Relaxed structures: Co3ZnF8

A uniaxial stress strained Co3ZnF8 along [010]. Positive strain is tensile. Indices refer to the conventional cell of the ordered crystal (P2/m). On the tetragonal axes of the simpler crystal in which Co and Zn aren't told apart, [010] is of the type <001>. The atoms and the rest of the lattice relaxed, so that the only stress is the imposed one.

Co3ZnF8 (P2/m), -3% uniaxial strain along [010], spin-polarized, relaxed in PBE (VASP):
{"group": "P2/m", "cell": {"a": 4.802, "b": 3.125, "c": 9.581, "beta": 90.02}, "sites": [["Co", "1e", 0.5, 0.5, 0], ["Co", "2m", 0.0002, 0, 0.2481], ["F", "2m", 0.3014, 0, 0.9017], ["F", "2m", 0.3027, 0, 0.3997], ["F", "2n", 0.1947, 0.5, 0.6522], ["F", "2n", 0.1989, 0.5, 0.1502], ["Zn", "1h", 0.5, 0.5, 0.5]]}

Co3ZnF8 (P2/m), -1.5% uniaxial strain along [010], spin-polarized, relaxed in PBE (VASP):
{"group": "P2/m", "cell": {"a": 4.765, "b": 3.173, "c": 9.533, "beta": 90.01}, "sites": [["Co", "1e", 0.5, 0.5, 0], ["Co", "2m", 0.0001, 0, 0.248], ["F", "2m", 0.3023, 0, 0.0977], ["F", "2m", 0.3028, 0, 0.5998], ["F", "2n", 0.1945, 0.5, 0.3472], ["F", "2n", 0.198, 0.5, 0.8493], ["Zn", "1h", 0.5, 0.5, 0.5]]}

Co3ZnF8 (P2/m), +1.5% uniaxial strain along [010], spin-polarized, relaxed in PBE (VASP):
{"group": "P2/m", "cell": {"a": 4.708, "b": 3.27, "c": 9.416, "beta": 90.07}, "sites": [["Co", "1e", 0.5, 0.5, 0], ["Co", "2m", 0.0005, 0, 0.248], ["F", "2m", 0.3032, 0, 0.5994], ["F", "2m", 0.3039, 0, 0.0971], ["F", "2n", 0.194, 0.5, 0.3466], ["F", "2n", 0.1961, 0.5, 0.8487], ["Zn", "1h", 0.5, 0.5, 0.5]]}

Co3ZnF8 (P2/m), +3% uniaxial strain along [010], spin-polarized, relaxed in PBE (VASP):
{"group": "P2/m", "cell": {"a": 4.681, "b": 3.318, "c": 9.361, "beta": 90.09}, "sites": [["Co", "1e", 0.5, 0.5, 0], ["Co", "2m", 0.0007, 0, 0.248], ["F", "2m", 0.3034, 0, 0.5993], ["F", "2m", 0.3045, 0, 0.0969], ["F", "2n", 0.1939, 0.5, 0.3464], ["F", "2n", 0.1953, 0.5, 0.8485], ["Zn", "1h", 0.5, 0.5, 0.5]]}

Co3ZnF8 (P2/m), +3% uniaxial strain along [010], other dimensions held, spin-polarized, relaxed in PBE (VASP):
{"group": "P2/m", "cell": {"a": 4.736, "b": 3.318, "c": 9.473, "beta": 90.04}, "sites": [["Co", "1e", 0.5, 0.5, 0], ["Co", "2m", 0.0006, 0, 0.2481], ["F", "2m", 0.3035, 0, 0.5992], ["F", "2m", 0.3044, 0, 0.0969], ["F", "2n", 0.1938, 0.5, 0.3463], ["F", "2n", 0.1955, 0.5, 0.8485], ["Zn", "1h", 0.5, 0.5, 0.5]]}
